Relaxed structures: Mg2Tl

Films of Mg2Tl with (10-10) faces were cut to different thicknesses. Each has the bulk's composition, and bare surfaces. The in-plane lattice was held at the bulk's, and all atoms relaxed.

Mg2Tl (P-62m), relaxed in r2SCAN (our DFT code):
{"group": "P-62m", "cell": {"a": 8.125, "c": 3.631}, "sites": [["Mg", "3f", 0, 0.3748, 0], ["Mg", "3g", 0, 0.7167, 0.5], ["Tl", "1a", 0, 0, 0], ["Tl", "2d", "1/3", "2/3", 0.5]]}

Mg2Tl (P-62m), relaxed in PBEsol (VASP):
{"group": "P-62m", "cell": {"a": 8.113, "c": 3.619}, "sites": [["Mg", "3f", 0, 0.3749, 0], ["Mg", "3g", 0, 0.7165, 0.5], ["Tl", "1a", 0, 0, 0], ["Tl", "2d", "1/3", "2/3", 0.5]]}

Mg2Tl (P-62m), relaxed in rVV10+SOC (our DFT code):
{"group": "P-62m", "cell": {"a": 8.194, "c": 3.694}, "sites": [["Mg", "3f", 0, 0.3758, 0], ["Mg", "3g", 0, 0.7166, 0.5], ["Tl", "1a", 0, 0, 0], ["Tl", "2d", "1/3", "2/3", 0.5]]}

The (10-10) surface of Mg2Tl (P-62m), 7.0 Å film, relaxed in r2SCAN (our DFT code):
9
Lattice="8.1254 0 0 0 3.6307 0 0 0 18.2728" pbc="T T F"
Tl 0.017 1.815 6.528
Mg 5.708 0 6.617
Mg 2.88 1.815 7.03
Mg 0.883 0 9.136
Tl 3.96 0 9.136
Mg 6.385 1.815 9.136
Mg 2.88 1.815 11.242
Mg 5.708 0 11.655
Tl 0.017 1.815 11.745

The (10-10) surface of Mg2Tl (P-62m), 7.0 Å film, relaxed in PBEsol (VASP):
9
Lattice="8.1134 0 0 0 3.6187 0 0 0 18.2728" pbc="T T F"
Mg 5.684 0 6.599
Tl 0.012 1.809 6.567
Mg 2.891 1.809 7.004
Mg 0.905 0 9.136
Tl 3.949 0 9.136
Mg 6.369 1.809 9.136
Mg 2.891 1.809 11.269
Mg 5.684 0 11.674
Tl 0.012 1.809 11.706

The (10-10) surface of Mg2Tl (P-62m), 7.0 Å film, relaxed in rVV10+SOC (our DFT code):
9
Lattice="8.1939 0 0 0 3.6936 0 0 0 18.2728" pbc="T T F"
Mg 5.739 0 6.569
Tl 0.023 1.847 6.56
Mg 2.966 1.847 6.911
Mg 0.877 0 9.136
Tl 3.936 0 9.136
Mg 6.409 1.847 9.136
Mg 2.966 1.847 11.362
Mg 5.739 0 11.704
Tl 0.023 1.847 11.713

The (10-10) surface of Mg2Tl (P-62m), 14.1 Å film, relaxed in r2SCAN (our DFT code):
18
Lattice="8.1254 0 0 0 3.6307 0 0 0 25.3052" pbc="T T F"
Mg 5.731 0 6.569
Tl 0.063 1.815 6.645
Mg 2.967 1.815 6.932
Mg 0.968 0 9.114
Tl 3.992 0 9.067
Mg 6.334 1.815 9.141
Mg 2.866 1.815 11.089
Tl 8.084 1.815 11.509
Mg 5.558 0 11.775
Mg 1.495 0 13.53
Tl 4.022 1.815 13.797
Mg 6.928 1.815 14.217
Mg 5.031 0 16.191
Tl 8.054 0 16.238
Mg 2.272 1.815 16.164
Mg 7.03 1.815 18.373
Mg 1.669 0 18.736
Tl 4.126 1.815 18.66

The (10-10) surface of Mg2Tl (P-62m), 14.1 Å film, relaxed in PBEsol (VASP):
18
Lattice="8.1134 0 0 0 3.6187 0 0 0 25.3052" pbc="T T F"
Mg 5.709 0 6.557
Tl 0.054 1.809 6.662
Mg 2.961 1.809 6.909
Mg 0.973 0 9.111
Tl 3.985 0 9.064
Mg 6.33 1.809 9.139
Mg 2.866 1.809 11.093
Tl 8.078 1.809 11.506
Mg 5.554 0 11.769
Mg 1.497 0 13.536
Tl 4.021 1.809 13.799
Mg 6.923 1.809 14.212
Mg 5.03 0 16.194
Tl 8.042 0 16.242
Mg 2.273 1.809 16.167
Mg 7.018 1.809 18.396
Tl 4.11 1.809 18.643
Mg 1.652 0 18.748

The (10-10) surface of Mg2Tl (P-62m), 14.1 Å film, relaxed in rVV10+SOC (our DFT code):
18
Lattice="8.1939 0 0 0 3.6936 0 0 0 25.3052" pbc="T T F"
Mg 5.766 0 6.436
Tl 0.098 1.847 6.575
Mg 3.079 1.847 6.737
Tl 3.991 0 9.024
Mg 0.957 0 9.054
Mg 6.383 1.847 9.054
Mg 2.875 1.847 11.089
Tl 8.137 1.847 11.481
Mg 5.585 0 11.737
Mg 1.488 0 13.569
Tl 4.04 1.847 13.824
Mg 6.972 1.847 14.217
Mg 5.054 0 16.251
Tl 8.088 0 16.281
Mg 2.286 1.847 16.252
Mg 7.176 1.847 18.568
Tl 4.195 1.847 18.73
Mg 1.669 0 18.869

The (10-10) surface of Mg2Tl (P-62m), 21.1 Å film, relaxed in r2SCAN (our DFT code):
27
Lattice="8.1254 0 0 0 3.6307 0 0 0 32.3376" pbc="T T F"
Mg 5.745 0 6.564
Tl 0.074 1.815 6.643
Mg 2.98 1.815 6.938
Mg 0.986 0 9.098
Tl 4.002 0 9.067
Mg 6.338 1.815 9.127
Mg 2.88 1.815 11.099
Tl 8.092 1.815 11.467
Mg 5.55 0 11.76
Mg 1.522 0 13.526
Tl 4.04 1.815 13.801
Mg 6.944 1.815 14.183
Mg 5.05 0 16.169
Tl 8.113 0 16.169
Mg 2.29 1.815 16.169
Mg 6.944 1.815 18.154
Tl 4.04 1.815 18.537
Mg 1.522 0 18.811
Mg 5.55 0 20.577
Tl 8.092 1.815 20.871
Mg 2.88 1.815 21.238
Mg 0.986 0 23.24
Mg 6.338 1.815 23.21
Tl 4.002 0 23.271
Mg 2.98 1.815 25.399
Tl 0.074 1.815 25.695
Mg 5.745 0 25.774

The (10-10) surface of Mg2Tl (P-62m), 21.1 Å film, relaxed in PBEsol (VASP):
27
Lattice="8.1134 0 0 0 3.6187 0 0 0 32.3376" pbc="T T F"
Mg 5.722 0 6.56
Tl 0.06 1.809 6.678
Mg 2.968 1.809 6.92
Mg 0.988 0 9.104
Tl 3.995 0 9.062
Mg 6.332 1.809 9.132
Mg 2.883 1.809 11.103
Tl 8.087 1.809 11.47
Mg 5.546 0 11.759
Mg 1.521 0 13.527
Tl 4.038 1.809 13.798
Mg 6.935 1.809 14.181
Mg 5.039 0 16.169
Tl 8.102 0 16.169
Mg 2.296 1.809 16.169
Mg 6.935 1.809 18.157
Tl 4.038 1.809 18.54
Mg 1.521 0 18.811
Mg 5.546 0 20.579
Tl 8.087 1.809 20.867
Mg 2.883 1.809 21.235
Mg 0.988 0 23.233
Mg 6.332 1.809 23.206
Tl 3.995 0 23.275
Mg 2.968 1.809 25.417
Tl 0.06 1.809 25.66
Mg 5.722 0 25.778

The (10-10) surface of Mg2Tl (P-62m), 21.1 Å film, relaxed in rVV10+SOC (our DFT code):
27
Lattice="8.1939 0 0 0 3.6936 0 0 0 32.3376" pbc="T T F"
Mg 5.784 0 6.402
Tl 0.105 1.847 6.554
Mg 3.082 1.847 6.693
Mg 0.975 0 9.014
Tl 4.003 0 8.964
Mg 6.389 1.847 9.014
Mg 2.904 1.847 11.043
Tl 8.156 1.847 11.415
Mg 5.591 0 11.683
Mg 1.529 0 13.491
Tl 4.07 1.847 13.76
Mg 6.99 1.847 14.15
Mg 5.067 0 16.169
Tl 8.173 0 16.169
Mg 2.323 1.847 16.169
Mg 6.99 1.847 18.187
Tl 4.07 1.847 18.578
Mg 1.529 0 18.847
Mg 5.591 0 20.655
Tl 8.156 1.847 20.923
Mg 2.904 1.847 21.295
Mg 0.975 0 23.324
Mg 6.389 1.847 23.324
Tl 4.003 0 23.374
Mg 3.082 1.847 25.645
Tl 0.105 1.847 25.784
Mg 5.784 0 25.936
